Crystal record: HfZrB2 (Pmc21)

This crystal was modelled from HfTiB2 (Pmc21; itself made from TiB by substitution) by replacing Ti by Zr.

How was it computed?
VASP relaxed the cell in PBEsol, with PBE PAW potentials (B, Zr_sv, Hf_pv), a 520 eV cutoff, Gaussian smearing of 0.1 eV. That geometry also served for r2SCAN+rVV10 (VASP). A copy was also relaxed with the machine-learned potential PET-MAD-S 1.6.

Computing times, on virtual CPUs of a shared server
Method | k-points | One run
PBEsol (VASP) | 13×8×6 | 2.6 min on 1 CPU
r2SCAN+rVV10 (VASP) | 13×8×6 | 4.5 min on 4 CPUs
PET-MAD-S 1.6 | n/a | under 1 s on 1 CPU
One run is the wall time to compute the 8-atom cell from scratch, at fixed geometry with those k-points, plus any analysis of its bands, orbitals and charges, which differs between methods.

The density of states is a broadened average over interpolated bands, and can be 20% or more from the value at the Fermi level itself.

Where are the atoms?
data_HfZrB2
_symmetry_space_group_name_H-M 'Pmc21'
_symmetry_Int_Tables_number 26
_cell_length_a 3.216
_cell_length_b 4.947
_cell_length_c 6.518
_cell_angle_alpha 90
_cell_angle_beta 90
_cell_angle_gamma 90
loop_
_atom_site_label
_atom_site_fract_x
_atom_site_fract_y
_atom_site_fract_z
B1 0 0.3369 0.0278
B2 0.5 0.1549 0.9713
Zr1 0.5 0.3763 0.3232
Hf1 0 0.1238 0.6777

What is known of its stability?
At 0 K, PET-MAD-S 1.6 finds no imaginary vibration in a supercell of 32 atoms.

What does the calculation predict?
Formation energy (eV/atom): PBEsol gives −0.760, PET-MAD-S 1.6 gives −0.850
Volume per atom (Å³): PBEsol gives 12.96, PET-MAD-S 1.6 gives 13.24
Bulk modulus (GPa): PET-MAD-S 1.6 gives 156
Density of states at E_F (states/eV per atom): PBEsol gives 0.55, r2SCAN+rVV10 gives 0.46

It has no band gap in PBEsol, and the states at the Fermi level are mainly Zr d and Hf d.